Relaxed structures: Pt3Pd2

In Pt3Pd2, one Pd atom in 12 was replaced by Li or Ni. All runs used one cell of 30 atoms, in which the atoms and the lattice relaxed.

Pt3Pd2 (C2/m), relaxed in PBEsol (VASP):
{"group": "C2/m", "cell": {"a": 8.674, "b": 3.897, "c": 6.148, "beta": 134.71}, "sites": [["Pd", "4i", 0.1986, 0, 0.5988], ["Pt", "2a", 0, 0, 0], ["Pt", "4i", 0.1005, 0.5, 0.8021]]}

Li substituting for Pd in Pt3Pd2 (C2/m), 1 in 12, relaxed in PBEsol (VASP):
30
Lattice="-4.3599 -5.8355 -0.0095 -4.3599 5.8355 -0.0095 -0.0192 0 -8.6534" pbc="T T T"
Pt -0.024 0 -8.632
Pd -7.001 -1.947 -7.782
Pd -2.626 0 -7.754
Pd -7.001 1.947 -7.782
Pt -5.275 -3.921 -6.912
Pt -5.232 0 -6.943
Pt -5.275 3.921 -6.912
Pt -3.511 -1.941 -6.052
Pt -7.914 0 -6.053
Pt -3.511 1.941 -6.052
Pd -6.122 -1.939 -5.212
Li -1.765 0 -5.186
Pd -6.122 1.939 -5.212
Pt -4.331 0 -4.362
Pt -4.378 -3.908 -4.35
Pt -4.378 3.908 -4.35
Pd -2.593 -1.916 -3.484
Pd -6.976 0 -3.47
Pd -2.593 1.916 -3.484
Pt -5.215 -1.951 -2.628
Pt -0.863 0 -2.624
Pt -5.215 1.951 -2.628
Pt -3.492 0 -1.752
Pt -3.497 -3.895 -1.737
Pt -3.497 3.895 -1.737
Pd -1.746 -1.942 -0.874
Pd -6.11 0 -0.886
Pd -1.746 1.942 -0.874
Pt -4.354 -1.939 -0.014
Pt -4.354 1.939 -0.014

Ni substituting for Pd in Pt3Pd2 (C2/m), 1 in 12, spin-polarized, relaxed in PBEsol (VASP):
30
Lattice="-4.3543 -5.8316 -0.0065 -4.3543 5.8316 -0.0065 -0.013 0 -8.6553" pbc="T T T"
Pt -4.372 -1.948 -8.653
Pt -4.372 1.948 -8.653
Pd -6.988 -1.945 -7.784
Pd -2.617 0 -7.754
Pd -6.988 1.945 -7.784
Pt -5.248 -3.909 -6.912
Pt -5.235 0 -6.938
Pt -5.248 3.909 -6.912
Pt -7.896 0 -6.053
Pt -3.486 -1.929 -6.046
Pt -3.486 1.929 -6.046
Pd -6.106 -1.929 -5.209
Ni -1.744 0 -5.207
Pd -6.106 1.929 -5.209
Pt -4.375 -3.904 -4.348
Pt -4.311 0 -4.346
Pt -4.375 3.904 -4.348
Pd -2.596 -1.93 -3.482
Pd -6.953 0 -3.465
Pd -2.596 1.93 -3.482
Pt -5.208 -1.946 -2.616
Pt -0.875 0 -2.642
Pt -5.208 1.946 -2.616
Pt -3.493 -3.888 -1.74
Pt -3.491 0 -1.725
Pt -3.493 3.888 -1.74
Pd -1.75 -1.94 -0.874
Pd -6.103 0 -0.879
Pd -1.75 1.94 -0.874
Pt -0.007 0 -0.007
